Crystal record: AlGa3Te10 (P1)

This crystal was built from Al2Te5 (C2/m) by replacing 75% of the Al by Ga in an ordered pattern.

We optimised the atoms and lattice with plane-wave HSE06+D3 in VASP. For comparison we relaxed it with r2SCAN+D3(BJ) (our DFT code) and the machine-learned potential PET-OMAD-S+D3(BJ).

Computing times, on virtual CPUs of a shared AMD EPYC server
Method | k-points | One run
HSE06+D3 (VASP) | 2×2×2 | not given
r2SCAN+D3(BJ) (our DFT code) | 4×3×3 | 2.4 min on 2 CPUs
TASK (GPAW) | 4×3×3 | not given
r2SCAN0 (VASP) | 2×2×2 | not given
PET-OMAD-S+D3(BJ) | n/a | under 1 s on 1 CPU
One run is the wall time to compute the 14-atom cell from scratch, at fixed geometry with those k-points, plus any analysis of its bands, orbitals and charges, which differs between methods. Semilocal runs correct the energies, forces and stresses of HSE06+D3 (VASP) for a coarse k-mesh, and a single run's time leaves them out.

Spin-orbit coupling is left out of the properties listed below, though the crystal holds Te. HSE06+D3 (VASP): In tests on layered crystals, this functional mostly had a layer's own lattice within 1%, but put the layers 2 to 3% too far apart. The HSE06+D3 k-mesh is coarse, which can put its gap about 0.05 eV off.

The crystal is triclinic (P1). Its primitive cell in fractional coordinates:
a, b, c = 7.139, 8.374, 8.3 Å; α, β, γ = 104.37°, 73.09°, 88.77°
Ga 0.1538 0.5979 0.1109
Ga 0.1536 0.5963 0.6105
Ga 0.8453 0.4021 0.8898
Al 0.853 0.4019 0.3869
Te 0.001 0.0005 0.9999
Te 0.9968 0.0026 0.5017
Te 0.7598 0.6044 0.213
Te 0.7594 0.6033 0.7095
Te 0.2392 0.3939 0.7888
Te 0.2443 0.3938 0.2868
Te 0.7036 0.1211 0.8546
Te 0.7024 0.1247 0.3555
Te 0.2946 0.8792 0.1461
Te 0.2931 0.8782 0.6459

At 0 K, rVV10 in our DFT code finds no imaginary vibration at the zone centre.

Property | Method and value
Band gap (eV) | HSE06+D3 gives 0.97, r2SCAN+D3(BJ) gives 0.65
Formation energy (eV/atom) | r2SCAN+D3(BJ) gives −0.305, PET-OMAD-S+D3(BJ) gives −0.196
Volume per atom (Å³) | HSE06+D3 gives 32.68, r2SCAN+D3(BJ) gives 32.17, PET-OMAD-S+D3(BJ) gives 28.21
Bulk modulus (GPa) | PET-OMAD-S+D3(BJ) gives 33

In HSE06+D3 the gap is indirect; the conduction edge is mainly Te p and Ga s. r2SCAN0 typically makes a semiconductor's gap 0.7 eV too wide. The hybrid r2SCAN0 in the program VASP disagrees on the band gap, giving 1.70 eV.